Relaxed structures: Ba2AuZn3

One point defect at a time was put into Ba2AuZn3: Ba vacancy (next to 4 Au and 8 Zn); Ba vacancy (next to 2 Au and 10 Zn); Au vacancy. The perfect cell has 36 atoms. Its lattice was held, and the atoms relaxed.

Ba2AuZn3 (Fmmm), relaxed in r2SCAN:
{"group": "Fmmm", "cell": {"a": 9.156, "b": 9.227, "c": 15.936}, "sites": [["Au", "8i", 0, 0, 0.1671], ["Ba", "8f", 0.25, 0.25, 0.25], ["Ba", "8g", 0.2426, 0, 0], ["Zn", "8i", 0, 0, 0.3349], ["Zn", "16m", 0, 0.2468, 0.4171]]}

Ba2AuZn3 (Fmmm), relaxed in PBEsol:
{"group": "Fmmm", "cell": {"a": 8.859, "b": 9.144, "c": 15.795}, "sites": [["Au", "8i", 0, 0, 0.3331], ["Ba", "8f", 0.25, 0.25, 0.25], ["Ba", "8g", 0.2442, 0, 0.5], ["Zn", "8i", 0, 0, 0.1653], ["Zn", "16m", 0, 0.2476, 0.0829]]}

A neutral Ba vacancy (next to 4 Au and 8 Zn) in Ba2AuZn3 (Fmmm), 36-atom cell, relaxed in r2SCAN:
{"group": "F222", "cell": {"a": 9.227, "b": 15.936, "c": 27.468}, "sites": [["Au", "8f", 0, 0.1668, 0], ["Au", "16k", 0.0028, 0.166, 0.3349], ["Ba", "4c", 0.25, 0.25, 0.25], ["Ba", "8g", 0, 0, 0.0825], ["Ba", "8g", 0, 0, 0.2523], ["Ba", "8g", 0, 0, 0.414], ["Ba", "8h", 0.25, 0.25, 0.0837], ["Ba", "8h", 0.25, 0.25, 0.5834], ["Zn", "8f", 0, 0.165, 0.5], ["Zn", "16k", 0.0056, 0.1684, 0.8326], ["Zn", "16k", 0.2455, 0.0825, 0.169], ["Zn", "16k", 0.2476, 0.0825, 0.4998], ["Zn", "16k", 0.2493, 0.0873, 0.8327]]}

A neutral Ba vacancy (next to 4 Au and 8 Zn) in Ba2AuZn3 (Fmmm), 36-atom cell, relaxed in PBEsol:
{"group": "F222", "cell": {"a": 9.144, "b": 15.795, "c": 26.577}, "sites": [["Au", "8f", 0, 0.1666, 0], ["Au", "16k", 0.0036, 0.1655, 0.3345], ["Ba", "4c", 0.25, 0.25, 0.25], ["Ba", "8g", 0, 0, 0.083], ["Ba", "8g", 0, 0, 0.2518], ["Ba", "8g", 0, 0, 0.4145], ["Ba", "8h", 0.25, 0.25, 0.0836], ["Ba", "8h", 0.25, 0.25, 0.5838], ["Zn", "8f", 0, 0.1654, 0.5], ["Zn", "16k", 0.006, 0.1688, 0.8317], ["Zn", "16k", 0.2453, 0.0821, 0.1688], ["Zn", "16k", 0.2483, 0.0826, 0.4998], ["Zn", "16k", 0.25, 0.0875, 0.8318]]}

A neutral Ba vacancy (next to 2 Au and 10 Zn) in Ba2AuZn3 (Fmmm), 36-atom cell, relaxed in r2SCAN:
{"group": "Fmm2", "cell": {"a": 9.227, "b": 15.936, "c": 27.468}, "sites": [["Au", "8c", 0, 0.1669, 0.6664], ["Au", "8c", 0, 0.1673, 0.3361], ["Au", "8c", 0, 0.1687, 0.0011], ["Ba", "4a", 0, 0, 0.0802], ["Ba", "4a", 0, 0, 0.2539], ["Ba", "4a", 0, 0, 0.4144], ["Ba", "4a", 0, 0, 0.5839], ["Ba", "4a", 0, 0, 0.7483], ["Ba", "8b", 0.25, 0.25, 0.0832], ["Ba", "8b", 0.25, 0.25, 0.2509], ["Ba", "8b", 0.25, 0.25, 0.4167], ["Zn", "8c", 0, 0.1627, 0.8332], ["Zn", "8c", 0, 0.1644, 0.4977], ["Zn", "8c", 0, 0.1648, 0.1674], ["Zn", "16e", 0.2436, 0.0817, 0.8331], ["Zn", "16e", 0.2453, 0.0819, 0.999], ["Zn", "16e", 0.2467, 0.0827, 0.1667]]}

A neutral Ba vacancy (next to 2 Au and 10 Zn) in Ba2AuZn3 (Fmmm), 36-atom cell, relaxed in PBEsol:
{"group": "Fmm2", "cell": {"a": 9.144, "b": 15.795, "c": 26.577}, "sites": [["Au", "8c", 0, 0.1666, 0.6664], ["Au", "8c", 0, 0.1671, 0.336], ["Au", "8c", 0, 0.169, 0.0008], ["Ba", "4a", 0, 0, 0.0804], ["Ba", "4a", 0, 0, 0.2531], ["Ba", "4a", 0, 0, 0.4148], ["Ba", "4a", 0, 0, 0.5836], ["Ba", "4a", 0, 0, 0.7491], ["Ba", "8b", 0.25, 0.25, 0.0831], ["Ba", "8b", 0.25, 0.25, 0.251], ["Ba", "8b", 0.25, 0.25, 0.4167], ["Zn", "8c", 0, 0.1628, 0.8339], ["Zn", "8c", 0, 0.1641, 0.4978], ["Zn", "8c", 0, 0.1651, 0.1673], ["Zn", "16e", 0.2444, 0.0818, 0.8336], ["Zn", "16e", 0.2444, 0.0817, 0.9983], ["Zn", "16e", 0.2475, 0.0828, 0.1667]]}

A neutral Au vacancy in Ba2AuZn3 (Fmmm), 36-atom cell, relaxed in r2SCAN:
{"group": "Fmm2", "cell": {"a": 9.227, "b": 27.468, "c": 15.936}, "sites": [["Au", "4a", 0, 0, 0.166], ["Au", "8c", 0, 0.1668, 0.0016], ["Au", "8c", 0, 0.1669, 0.6661], ["Ba", "8b", 0.25, 0.25, 0.0838], ["Ba", "8c", 0, 0.0804, 0.3337], ["Ba", "8c", 0, 0.0897, 0.8332], ["Ba", "8c", 0, 0.2475, 0.8331], ["Ba", "16e", 0.2493, 0.0833, 0.0833], ["Zn", "4a", 0, 0, 0.0007], ["Zn", "4a", 0, 0, 0.6792], ["Zn", "8c", 0, 0.1659, 0.1687], ["Zn", "8c", 0, 0.1662, 0.4984], ["Zn", "8d", 0.2281, 0, 0.9096], ["Zn", "8d", 0.2498, 0, 0.2485], ["Zn", "16e", 0.2446, "1/6", 0.2502], ["Zn", "16e", 0.2458, 0.1669, 0.4166]]}

A neutral Au vacancy in Ba2AuZn3 (Fmmm), 36-atom cell, relaxed in PBEsol:
{"group": "Fmm2", "cell": {"a": 9.144, "b": 26.577, "c": 15.795}, "sites": [["Au", "4a", 0, 0, 0.1661], ["Au", "8c", 0, 0.1669, 0.001], ["Au", "8c", 0, 0.1669, 0.6664], ["Ba", "8b", 0.25, 0.25, 0.0838], ["Ba", "8c", 0, 0.0816, 0.3337], ["Ba", "8c", 0, 0.0887, 0.8332], ["Ba", "8c", 0, 0.248, 0.8329], ["Ba", "16e", 0.2493, 0.0838, 0.0833], ["Zn", "4a", 0, 0, 0.0009], ["Zn", "4a", 0, 0, 0.6772], ["Zn", "8c", 0, 0.1659, 0.1684], ["Zn", "8c", 0, 0.1669, 0.4986], ["Zn", "8d", 0.2329, 0, 0.911], ["Zn", "8d", 0.2485, 0, 0.2487], ["Zn", "16e", 0.2459, 0.1666, 0.2501], ["Zn", "16e", 0.2472, 0.1671, 0.4165]]}
